Relaxed structures: Sr2Cu3Se2O2

One point defect at a time was put into Sr2Cu3Se2O2: Sr vacancy; Cu interstitial; Se interstitial. The perfect cell has 36 atoms. Its lattice was held, and the atoms relaxed.

A neutral Sr vacancy in Sr2Cu3Se2O2 (I4/mmm), 36-atom cell, relaxed in r2SCAN:
35
Lattice="0 7.9409 0 -7.9409 0 0 -1.9852 1.9852 9.5557" pbc="T T T"
O -7.821 1.986 0.09
O -4.09 1.985 0.09
O -1.985 4.09 0.09
O -1.986 7.821 0.09
Sr -1.985 1.985 1.326
Sr -5.955 5.955 1.593
Sr -5.954 1.987 1.676
Sr -1.987 5.954 1.676
Se -7.94 3.971 3.316
Se -3.97 3.97 3.311
Se -7.942 7.942 3.277
Se -3.971 7.94 3.316
Cu -7.945 1.964 4.805
Cu -3.967 1.988 4.805
Cu -5.951 3.975 4.807
Cu -1.988 3.967 4.805
Cu -7.935 5.978 4.807
Cu -3.975 5.951 4.807
Cu -5.978 7.935 4.807
Cu -1.964 7.945 4.805
Se -5.952 1.989 6.259
Se -1.991 1.991 6.26
Se -5.95 5.95 6.269
Se -1.989 5.952 6.259
Sr -7.942 3.97 7.938
Sr -7.941 7.941 7.884
Sr -3.97 7.942 7.938
Cu -5.935 2.006 9.505
Cu -2.006 2.006 9.507
Cu -5.934 5.934 9.504
Cu -2.006 5.935 9.505
O -7.941 5.978 9.522
O -9.903 7.94 9.521
O -5.978 7.941 9.522
O -7.94 9.903 9.521

A neutral Sr vacancy in Sr2Cu3Se2O2 (I4/mmm), 36-atom cell, relaxed in PBEsol:
35
Lattice="0 7.8852 0 -7.8852 0 0 -1.9713 1.9713 9.3962" pbc="T T T"
O -7.759 1.972 0.086
O -4.068 1.971 0.086
O -1.971 4.068 0.086
O -1.972 7.759 0.086
Sr -1.971 1.971 1.305
Sr -5.914 5.914 1.578
Sr -5.913 1.972 1.662
Sr -1.972 5.913 1.662
Se -3.94 3.94 3.246
Se -7.889 7.889 3.223
Se -7.887 3.941 3.254
Se -3.941 7.887 3.254
Cu -7.887 1.952 4.736
Cu -3.94 1.971 4.72
Cu -5.912 3.947 4.717
Cu -1.971 3.94 4.72
Cu -7.883 5.934 4.732
Cu -3.947 5.912 4.717
Cu -5.934 7.883 4.732
Cu -1.952 7.887 4.736
Se -5.901 1.985 6.173
Se -1.984 1.984 6.173
Se -5.902 5.902 6.177
Se -1.985 5.901 6.173
Sr -7.885 7.885 7.739
Sr -7.886 3.942 7.794
Sr -3.942 7.886 7.794
Cu -5.892 1.993 9.334
Cu -1.993 1.993 9.336
Cu -5.892 5.892 9.333
Cu -1.993 5.892 9.334
O -7.885 5.938 9.363
O -9.832 7.885 9.363
O -5.938 7.885 9.363
O -7.885 9.832 9.363

A neutral Cu interstitial in Sr2Cu3Se2O2 (I4/mmm), 36-atom cell, relaxed in r2SCAN:
37
Lattice="0 7.9409 0 -7.9409 0 0 -1.9852 1.9852 9.5557" pbc="T T T"
Cu -4.005 0.032 0.021
O -2.018 0.035 0.041
Cu -0.039 0.039 0.007
O -0.035 2.018 0.041
Cu -4.013 4.013 0.042
Cu -0.032 4.005 0.021
O -4.007 2.015 0.052
O -2.015 4.007 0.052
Sr -6.016 6.016 1.594
Sr -5.989 2.002 1.655
Sr -2.03 2.03 1.721
Sr -2.002 5.989 1.655
Se -4.094 4.094 2.99
Se -7.887 4.014 3.142
Se -4.014 7.887 3.142
Se -7.983 7.983 3.231
Cu -7.837 1.962 4.754
Cu -6.003 4.044 4.788
Cu -4.044 6.003 4.788
Cu -7.86 6.08 4.786
Cu -1.962 7.837 4.754
Cu -6.08 7.86 4.786
Cu -4.061 1.256 5.043
Cu -1.256 4.061 5.043
Cu -3.565 3.565 5.125
Se -2.028 2.028 6.231
Se -5.96 2.034 6.298
Se -2.034 5.96 6.298
Se -5.978 5.978 6.366
Sr -7.97 7.97 7.928
Sr -7.951 4.014 7.997
Sr -4.014 7.951 7.997
Sr -4.022 4.022 8.074
O -7.982 2.022 9.528
O -7.985 5.994 9.534
O -5.994 7.985 9.534
O -2.022 7.982 9.528

A neutral Cu interstitial in Sr2Cu3Se2O2 (I4/mmm), 36-atom cell, relaxed in PBEsol:
37
Lattice="0 7.8852 0 -7.8852 0 0 -1.9713 1.9713 9.3962" pbc="T T T"
Cu -3.975 0.029 0.024
Cu -0.037 0.037 0.009
Cu -3.984 3.984 0.045
Cu -0.029 3.975 0.024
O -2.001 0.031 0.051
O -3.979 1.999 0.061
O -0.031 2.001 0.051
O -1.999 3.979 0.061
Sr -5.944 1.983 1.647
Sr -1.983 5.944 1.647
Sr -5.973 5.973 1.578
Sr -2.014 2.014 1.731
Se -4.067 4.067 2.926
Se -7.824 3.985 3.058
Se -3.985 7.824 3.058
Se -7.919 7.919 3.168
Cu -7.787 1.933 4.687
Cu -5.998 4.023 4.707
Cu -7.809 6.027 4.714
Cu -4.023 5.998 4.707
Cu -6.027 7.809 4.714
Cu -1.933 7.787 4.687
Cu -4.012 1.271 4.926
Cu -1.271 4.012 4.926
Cu -3.583 3.583 5.08
Se -2.013 2.013 6.125
Se -5.9 2.027 6.192
Se -2.027 5.9 6.192
Se -5.933 5.933 6.275
Sr -7.894 3.982 7.846
Sr -7.913 7.913 7.772
Sr -3.982 7.894 7.846
Sr -3.994 3.994 7.953
O -7.924 2.006 9.361
O -7.928 5.95 9.366
O -5.95 7.928 9.366
O -2.006 7.924 9.361

A neutral Se interstitial in Sr2Cu3Se2O2 (I4/mmm), 36-atom cell, relaxed in r2SCAN:
37
Lattice="0 7.9409 0 -7.9409 0 0 -1.9852 1.9852 9.5557" pbc="T T T"
O -7.946 5.956 0.057
O -5.956 7.946 0.057
Sr -6.004 1.944 1.647
Sr -1.938 1.938 1.602
Sr -1.944 6.004 1.647
Sr -5.993 5.993 1.654
Se -3.957 3.957 2.304
Se -7.948 3.969 3.255
Se -7.942 7.942 3.276
Se -3.969 7.948 3.255
Se -3.979 3.979 4.619
Cu -7.951 1.916 4.833
Cu -7.937 6.032 4.844
Cu -6.032 7.937 4.844
Cu -1.916 7.951 4.833
Cu -3.976 1.536 5.119
Cu -6.415 3.97 5.117
Cu -1.536 3.976 5.119
Cu -3.97 6.415 5.117
Se -6.039 1.907 6.437
Se -1.907 6.039 6.437
Se -1.911 1.911 6.457
Se -6.03 6.03 6.468
Sr -3.963 3.963 7.894
Sr -7.948 3.962 7.979
Sr -7.946 7.946 7.978
Sr -3.962 7.948 7.979
Cu -5.955 5.955 9.418
Cu -5.953 1.986 9.525
O -5.941 3.928 9.461
O -7.984 5.945 9.526
O -3.928 5.941 9.461
Cu -1.986 5.953 9.525
O -5.945 7.984 9.526
Cu -9.923 9.923 9.545
O -3.964 1.99 9.555
O -1.99 3.964 9.555

A neutral Se interstitial in Sr2Cu3Se2O2 (I4/mmm), 36-atom cell, relaxed in PBEsol:
37
Lattice="0 7.8852 0 -7.8852 0 0 -1.9713 1.9713 9.3962" pbc="T T T"
O -1.964 0.005 0.003
O -0.005 1.964 0.003
O -7.891 5.914 0.063
O -5.914 7.891 0.063
Sr -5.962 1.932 1.64
Sr -1.925 1.925 1.594
Sr -5.95 5.95 1.646
Sr -1.932 5.962 1.64
Se -3.929 3.929 2.248
Se -7.894 3.942 3.182
Se -7.885 7.885 3.201
Se -3.942 7.894 3.182
Se -3.951 3.951 4.572
Cu -7.894 1.895 4.743
Cu -1.895 7.894 4.743
Cu -7.883 5.997 4.757
Cu -5.997 7.883 4.757
Cu -3.947 1.517 5.038
Cu -6.379 3.944 5.035
Cu -1.517 3.947 5.038
Cu -3.944 6.379 5.035
Se -5.997 1.894 6.332
Se -1.896 1.896 6.349
Se -1.894 5.997 6.332
Se -5.988 5.988 6.363
Sr -7.894 3.932 7.842
Sr -3.932 3.932 7.756
Sr -7.892 7.892 7.839
Sr -3.932 7.894 7.842
Cu -5.913 5.913 9.228
O -5.898 3.904 9.303
O -3.904 5.898 9.303
Cu -5.911 1.972 9.364
O -7.924 5.903 9.37
Cu -1.972 5.911 9.364
O -5.903 7.924 9.37
Cu -9.853 9.853 9.388
